Relaxed structures: PtNi9

In PtNi9, the spins of the Ni atoms were started parallel, alternating in sign from one plane of Ni to the next, or absent. The atoms, the lattice and the sizes of the moments relaxed in each state.

PtNi9 (P-6m2), no spin, relaxed in PBEsol (VASP):
{"group": "P-6m2", "cell": {"a": 2.519, "c": 20.093}, "sites": [["Ni", "1c", "1/3", "2/3", 0], ["Ni", "2g", 0, 0, 0.0973], ["Ni", "2g", 0, 0, 0.2922], ["Ni", "2h", "1/3", "2/3", 0.1947], ["Ni", "2h", "1/3", "2/3", 0.3897], ["Pt", "1b", 0, 0, 0.5]]}
